Crystal record: Ba2ZrO2Se2 (I4/mmm)

This crystal was derived from Sr2ZrO2S2 (I4/mmm) by replacing S by Se, then replacing Sr by Ba.

HSE06: hybrid DFT (our DFT code), gave the structure
r2SCAN: meta-GGA DFT (our DFT code), relaxed for itself
DD-RSH-CAM+SOC: dielectric-dependent hybrid DFT (our DFT code), at the HSE06 geometry
SevenNet-0: machine-learned potential, relaxed for itself

Computing times, on virtual CPUs of a shared AMD EPYC server
Method | k-points | One run
HSE06 (our DFT code) | 6×6×6 | 47 s on 4 CPUs
r2SCAN (our DFT code) | 6×6×6 | 44 s on 1 CPU
mBEEF (VASP) | 6×6×6 | not given
mBJ (VASP) | 6×6×6 | not given
DD-RSH-CAM+SOC (our DFT code) | 3×3×3 | 2.9 min on 2 CPUs
SevenNet-0 | n/a | under 1 s on 1 CPU
One run is the wall time to compute the 7-atom cell from scratch, at fixed geometry with those k-points, plus any analysis of its bands, orbitals and charges, which differs between methods. One run of DD-RSH-CAM+SOC (our DFT code) leaves out the run for its permittivity.

A machine-learned potential finds that this structure, once disturbed, distorts and gains at least 9 meV per atom. DD-RSH-CAM is a range-separated dielectric-dependent hybrid on PBE, with full exact exchange at short range and a share 1/ε∞ at long range. Its range is here the published mean, and isn't fitted. By the cell's electronic permittivity in r2SCAN, 1/ε∞ is 17.6%.

The crystal is tetragonal (I4/mmm). Its primitive cell in extended XYZ format, in Å:
7
Lattice="0 -4.3689 0 -4.3689 0 0 2.1844 -2.1844 -8.2061" pbc="T T T"
O 0 -2.184 0
O -2.184 0 0
Se -2.184 -2.184 -5.486
Se 0 -4.369 -2.72
Ba -2.184 -2.184 -2.074
Ba 0 -4.369 -6.132
Zr 0 0 0

Property | HSE06 | r2SCAN | DD-RSH-CAM+SOC | SevenNet-0
Band gap (eV) | 2.59 | 1.97 | 2.88 | n/a
Formation energy (eV/atom) | −2.659 | −2.797 | n/a | −2.466
Volume per atom (Å³) | 22.38 | 22.52 | n/a | 23.22
Bulk modulus (GPa) | 67 | 70 | n/a | 57
Harmonic-mean hole mass (m_e) | n/a | 0.45 | n/a | n/a
Shear modulus (GPa) | 42 | 43 | n/a | 21
Debye temperature from elasticity (K) | 311 | 315 | n/a | 227
Highest TO phonon at Γ (cm⁻¹) | n/a | n/a | n/a | 281

In HSE06 the gap is direct. Local-orbital PBEsol in the program CP2K disagrees on the highest TO phonon at Γ, giving 366 cm⁻¹.

At 0 K, PBEsol in our DFT code finds it unstable, with imaginary vibration at the zone centre (down to 77i cm⁻¹).